Relaxed structures: HfTi3O8

Biaxial strain was applied to HfTi3O8 in the (001) plane. Positive strain is tensile. Indices refer to the conventional cell of the ordered crystal (Cmmm). On the tetragonal axes of the simpler crystal in which Ti and Hf aren't told apart, (001) is of the type {001}. The atoms and the rest of the lattice relaxed, so that the only stress is the imposed one.

HfTi3O8 (Cmmm), relaxed in PBEsol (VASP):
{"group": "Cmmm", "cell": {"a": 6.551, "b": 6.592, "c": 6.026}, "sites": [["Hf", "2a", 0, 0, 0], ["O", "4i", 0, 0.3125, 0], ["O", "4j", 0, 0.3053, 0.5], ["O", "8o", 0.1997, 0, 0.2628], ["Ti", "2d", 0, 0, 0.5], ["Ti", "4l", 0, 0.5, 0.255]]}

HfTi3O8 (Cmmm), relaxed in LDA (SIESTA):
{"group": "Cmmm", "cell": {"a": 6.492, "b": 6.531, "c": 5.994}, "sites": [["Hf", "2a", 0, 0, 0], ["O", "4i", 0, 0.3126, 0], ["O", "4j", 0, 0.3049, 0.5], ["O", "8o", 0.1999, 0, 0.263], ["Ti", "2d", 0, 0, 0.5], ["Ti", "4l", 0, 0.5, 0.255]]}

HfTi3O8 (Cmmm), -1% biaxial strain in the (001) plane, relaxed in PBEsol (VASP):
{"group": "Cmmm", "cell": {"a": 6.485, "b": 6.526, "c": 6.067}, "sites": [["Hf", "2a", 0, 0, 0], ["O", "4i", 0, 0.3128, 0], ["O", "4j", 0, 0.3046, 0.5], ["O", "8o", 0.1999, 0, 0.2627], ["Ti", "2d", 0, 0, 0.5], ["Ti", "4l", 0, 0.5, 0.2551]]}

HfTi3O8 (Cmmm), -1% biaxial strain in the (001) plane, relaxed in LDA (SIESTA):
{"group": "Cmmm", "cell": {"a": 6.427, "b": 6.465, "c": 6.036}, "sites": [["Hf", "2a", 0, 0, 0], ["O", "4i", 0, 0.3131, 0], ["O", "4j", 0, 0.3044, 0.5], ["O", "8o", 0.2, 0, 0.2628], ["Ti", "2d", 0, 0, 0.5], ["Ti", "4l", 0, 0.5, 0.2551]]}

HfTi3O8 (Cmmm), -0.5% biaxial strain in the (001) plane, relaxed in PBEsol (VASP):
{"group": "Cmmm", "cell": {"a": 6.518, "b": 6.559, "c": 6.046}, "sites": [["Hf", "2a", 0, 0, 0], ["O", "4i", 0, 0.3126, 0], ["O", "4j", 0, 0.3049, 0.5], ["O", "8o", 0.1998, 0, 0.2627], ["Ti", "2d", 0, 0, 0.5], ["Ti", "4l", 0, 0.5, 0.2551]]}

HfTi3O8 (Cmmm), -0.5% biaxial strain in the (001) plane, relaxed in LDA (SIESTA):
{"group": "Cmmm", "cell": {"a": 6.46, "b": 6.498, "c": 6.014}, "sites": [["Hf", "2a", 0, 0, 0], ["O", "4i", 0, 0.3128, 0], ["O", "4j", 0, 0.3046, 0.5], ["O", "8o", 0.2, 0, 0.2629], ["Ti", "2d", 0, 0, 0.5], ["Ti", "4l", 0, 0.5, 0.255]]}

HfTi3O8 (Cmmm), +0.5% biaxial strain in the (001) plane, relaxed in PBEsol (VASP):
{"group": "Cmmm", "cell": {"a": 6.584, "b": 6.625, "c": 6.007}, "sites": [["Hf", "2a", 0, 0, 0], ["O", "4i", 0, 0.3124, 0], ["O", "4j", 0, 0.3057, 0.5], ["O", "8o", 0.1996, 0, 0.2629], ["Ti", "2d", 0, 0, 0.5], ["Ti", "4l", 0, 0.5, 0.255]]}

HfTi3O8 (Cmmm), +0.5% biaxial strain in the (001) plane, relaxed in LDA (SIESTA):
{"group": "Cmmm", "cell": {"a": 6.525, "b": 6.563, "c": 5.975}, "sites": [["Hf", "2a", 0, 0, 0], ["O", "4i", 0, 0.3125, 0], ["O", "4j", 0, 0.3052, 0.5], ["O", "8o", 0.1999, 0, 0.2631], ["Ti", "2d", 0, 0, 0.5], ["Ti", "4l", 0, 0.5, 0.2549]]}

HfTi3O8 (Cmmm), +1% biaxial strain in the (001) plane, relaxed in PBEsol (VASP):
{"group": "Cmmm", "cell": {"a": 6.616, "b": 6.658, "c": 5.989}, "sites": [["Hf", "2a", 0, 0, 0], ["O", "4i", 0, 0.3123, 0], ["O", "4j", 0, 0.3061, 0.5], ["O", "8o", 0.1994, 0, 0.263], ["Ti", "2d", 0, 0, 0.5], ["Ti", "4l", 0, 0.5, 0.2549]]}

HfTi3O8 (Cmmm), +1% biaxial strain in the (001) plane, relaxed in LDA (SIESTA):
{"group": "Cmmm", "cell": {"a": 6.557, "b": 6.596, "c": 5.956}, "sites": [["Hf", "2a", 0, 0, 0], ["O", "4i", 0, 0.3123, 0], ["O", "4j", 0, 0.3056, 0.5], ["O", "8o", 0.1998, 0, 0.2632], ["Ti", "2d", 0, 0, 0.5], ["Ti", "4l", 0, 0.5, 0.2549]]}

HfTi3O8 (Cmmm), +1% biaxial strain in the (001) plane, other dimensions held, relaxed in PBEsol (VASP):
{"group": "Cmmm", "cell": {"a": 6.616, "b": 6.658, "c": 6.026}, "sites": [["Hf", "2a", 0, 0, 0], ["O", "4i", 0, 0.3125, 0], ["O", "4j", 0, 0.3064, 0.5], ["O", "8o", 0.199, 0, 0.2629], ["Ti", "2d", 0, 0, 0.5], ["Ti", "4l", 0, 0.5, 0.2551]]}

HfTi3O8 (Cmmm), +1% biaxial strain in the (001) plane, other dimensions held, relaxed in LDA (SIESTA):
{"group": "Cmmm", "cell": {"a": 6.557, "b": 6.596, "c": 5.994}, "sites": [["Hf", "2a", 0, 0, 0], ["O", "4i", 0, 0.3126, 0], ["O", "4j", 0, 0.3059, 0.5], ["O", "8o", 0.1994, 0, 0.2631], ["Ti", "2d", 0, 0, 0.5], ["Ti", "4l", 0, 0.5, 0.255]]}
